Relaxed structures: BaSi2

The outermost plane of Ba on both faces of a (11-20) film of BaSi2 was replaced by Ca, Sc or Y. The film has 15 atoms in its cell. They relaxed, at the in-plane lattice that an earlier step gave it.

A (11-20) film of BaSi2, about 10 Å thick, relaxed in PBEsol (GPAW):
15
Lattice="5.0127 0 0 0 7.088 0 0 0 21.2062" pbc="T T F"
Ba 0 3.544 6.229
Si 2.506 1.183 6.454
Si 2.506 5.905 6.454
Ba 0 0 8.487
Si 2.506 2.342 8.513
Si 2.506 4.746 8.513
Si 2.506 1.207 10.603
Ba 0 3.544 10.603
Si 2.506 5.881 10.603
Ba 0 0 12.719
Si 2.506 2.342 12.693
Si 2.506 4.746 12.693
Si 2.506 1.183 14.752
Si 2.506 5.905 14.752
Ba 0 3.544 14.977

A (11-20) film of BaSi2, about 10 Å thick, with Ca for the outermost Ba, relaxed in PBEsol (GPAW):
15
Lattice="5.0127 0 0 0 7.088 0 0 0 21.7283" pbc="T T F"
Si 2.506 1.22 6.684
Si 2.506 5.868 6.684
Ca 0 3.544 6.812
Ba 0 0 8.697
Si 2.506 2.34 8.769
Si 2.506 4.748 8.769
Si 2.506 1.211 10.864
Ba 0 3.544 10.864
Si 2.506 5.877 10.864
Ba 0 0 13.032
Si 2.506 2.34 12.959
Si 2.506 4.748 12.959
Ca 0 3.544 14.917
Si 2.506 1.22 15.044
Si 2.506 5.868 15.044

A (11-20) film of BaSi2, about 10 Å thick, with Sc for the outermost Ba, relaxed in PBEsol (GPAW):
15
Lattice="5.0127 0 0 0 7.088 0 0 0 21.7283" pbc="T T F"
Si 2.506 1.323 6.655
Si 2.506 5.765 6.655
Sc 0 3.544 7.24
Ba 0 0 8.626
Si 2.506 2.355 8.766
Si 2.506 4.733 8.766
Si 2.506 1.204 10.864
Ba 0 3.544 10.864
Si 2.506 5.884 10.864
Si 2.506 2.355 12.963
Si 2.506 4.733 12.963
Ba 0 0 13.102
Sc 0 3.544 14.488
Si 2.506 1.323 15.073
Si 2.506 5.765 15.073

A (11-20) film of BaSi2, about 10 Å thick, with Y for the outermost Ba, relaxed in PBEsol (GPAW):
15
Lattice="5.0127 0 0 0 7.088 0 0 0 21.7283" pbc="T T F"
Si 2.506 1.308 6.66
Si 2.506 5.78 6.66
Y 0 3.544 7.075
Ba 0 0 8.646
Si 2.506 2.354 8.769
Si 2.506 4.734 8.769
Si 2.506 1.202 10.864
Ba 0 3.544 10.864
Si 2.506 5.886 10.864
Si 2.506 2.354 12.959
Si 2.506 4.734 12.959
Ba 0 0 13.082
Y 0 3.544 14.653
Si 2.506 1.308 15.068
Si 2.506 5.78 15.068
